Crystal record: Y4PdO7 (C2/m)

Y4PdO7 was derived from La4PdO7 (C2/m) by replacing La by Y.

Method
PBEsol: plane-wave DFT (VASP), gave the structure
G0W0@r2SCAN: many-body GW (VASP), at the PBEsol geometry
SevenNet-0: machine-learned potential, relaxed for itself
r2SCAN: meta-GGA DFT (VASP), at the PBEsol geometry

Computing times, on virtual CPUs of a shared Intel Xeon server
Method | k-points | One run
PBEsol (VASP) | 7×7×7 | 72 s on 12 CPUs
r2SCAN (VASP) | 7×7×7 | 5.2 min on 4 CPUs
HSE06 (VASP) | 4×4×4 | 26 min on 16 CPUs
G0W0@r2SCAN (VASP) | 4×4×4 | 39 min on 16 CPUs
SevenNet-0 | n/a | under 1 s on 1 CPU
One run is the wall time to compute the 12-atom cell from scratch, at fixed geometry with those k-points, plus any analysis of its bands, orbitals and charges, which differs between methods.

A machine-learned potential finds that this structure, once disturbed, distorts and gains at least 59 meV per atom. The G0W0@r2SCAN gap is rough, as its basis and k-mesh aren't fully converged.

Properties
Property | Method and value
Band gap (eV) | PBEsol gives 0.49, G0W0@r2SCAN gives 2.45, r2SCAN gives 0.90
Formation energy (eV/atom) | PBEsol gives −3.102, SevenNet-0 gives −2.992
Volume per atom (Å³) | PBEsol gives 12.99, SevenNet-0 gives 13.69
Bulk modulus (GPa) | SevenNet-0 gives 125

In PBEsol the gap is indirect; the valence edge is mainly Pd d and O p.

Stability
At 0 K, SevenNet-0 finds it unstable, with imaginary vibration at the zone centre (down to 27i cm⁻¹).

Structure
The crystal is monoclinic, C2/m (No. 12), with a = 12.439 Å, b = 3.889 Å, c = 8.922 Å, β = 133.7°. Its sites are O 2b (0, 1/2, 0), 4i (0.0923, 0, 0.886), 4i (0.2036, 0, 0.554), 4i (0.3658, 0, 0.305); Pd 2a (0, 0, 0); Y 4i (0.7499, 0, 0.160), 4i (0.5892, 0, 0.401). Pd has 4 O at 1.94 to 2.00 Å.